Relaxed structures: TiCu6Al

In TiCu6Al, every Cu atom was replaced by Ni, Ru or Ag. Each began in the structure of TiCu6Al, and the atoms and the lattice relaxed within its symmetry.

TiCu6Al (Pmm2), relaxed in r2SCAN-L (VASP):
{"group": "Pmm2", "cell": {"a": 4.301, "b": 5.122, "c": 4.549}, "sites": [["Al", "1d", 0.5, 0.5, 0.3558], ["Cu", "1b", 0, 0.5, 0.6611], ["Cu", "1c", 0.5, 0, 0.3288], ["Cu", "2g", 0, 0.2562, 0.1554], ["Cu", "2h", 0.5, 0.2513, 0.8462], ["Ti", "1a", 0, 0, 0.6513]]}

TiCu6Al (Pmm2), relaxed in vdW-DF-C09 (SIESTA):
{"group": "Pmm2", "cell": {"a": 4.263, "b": 5.085, "c": 4.502}, "sites": [["Al", "1d", 0.5, 0.5, 0.3528], ["Cu", "1b", 0, 0.5, 0.6643], ["Cu", "1c", 0.5, 0, 0.3286], ["Cu", "2g", 0, 0.2545, 0.1559], ["Cu", "2h", 0.5, 0.2492, 0.845], ["Ti", "1a", 0, 0, 0.6526]]}

TiNi6Al (Pmm2), relaxed in vdW-DF-C09 (SIESTA):
{"group": "Pmm2", "cell": {"a": 4.05, "b": 5.064, "c": 4.376}, "sites": [["Al", "1d", 0.5, 0.5, 0.3353], ["Ni", "1b", 0, 0.5, 0.68], ["Ni", "1c", 0.5, 0, 0.3137], ["Ni", "2g", 0, 0.2505, 0.1681], ["Ni", "2h", 0.5, 0.2549, 0.8321], ["Ti", "1a", 0, 0, 0.6706]]}

TiRu6Al (Pmm2), relaxed in vdW-DF-C09 (SIESTA):
{"group": "Pmm2", "cell": {"a": 4.303, "b": 5.386, "c": 4.754}, "sites": [["Al", "1d", 0.5, 0.5, 0.3508], ["Ru", "1b", 0, 0.5, 0.6576], ["Ru", "1c", 0.5, 0, 0.3365], ["Ru", "2g", 0, 0.2593, 0.1563], ["Ru", "2h", 0.5, 0.2454, 0.846], ["Ti", "1a", 0, 0, 0.6507]]}

TiAg6Al (Pmm2), spin-polarized, relaxed in vdW-DF-C09 (SIESTA):
{"group": "Pmm2", "cell": {"a": 4.707, "b": 5.609, "c": 4.978}, "sites": [["Ag", "1b", 0, 0.5, 0.6533], ["Ag", "1c", 0.5, 0, 0.345], ["Ag", "2g", 0, 0.2505, 0.1581], ["Ag", "2h", 0.5, 0.2496, 0.8407], ["Al", "1d", 0.5, 0.5, 0.3477], ["Ti", "1a", 0, 0, 0.6563]]}

TiNi6Al (Pmm2), held on the lattice of TiCu6Al, relaxed in PBEsol (VASP):
{"group": "Pmm2", "cell": {"a": 4.264, "b": 5.087, "c": 4.505}, "sites": [["Al", "1d", 0.5, 0.5, 0.3373], ["Ni", "1b", 0, 0.5, 0.6825], ["Ni", "1c", 0.5, 0, 0.3107], ["Ni", "2g", 0, 0.25, 0.1659], ["Ni", "2h", 0.5, 0.2554, 0.8341], ["Ti", "1a", 0, 0, 0.6695]]}

TiNi6Al (Pmm2), held on the lattice of TiCu6Al, relaxed in vdW-DF-C09 (SIESTA):
{"group": "Pmm2", "cell": {"a": 4.262, "b": 5.085, "c": 4.502}, "sites": [["Al", "1d", 0.5, 0.5, 0.3369], ["Ni", "1b", 0, 0.5, 0.6813], ["Ni", "1c", 0.5, 0, 0.3124], ["Ni", "2g", 0, 0.2497, 0.1662], ["Ni", "2h", 0.5, 0.2549, 0.833], ["Ti", "1a", 0, 0, 0.671]]}
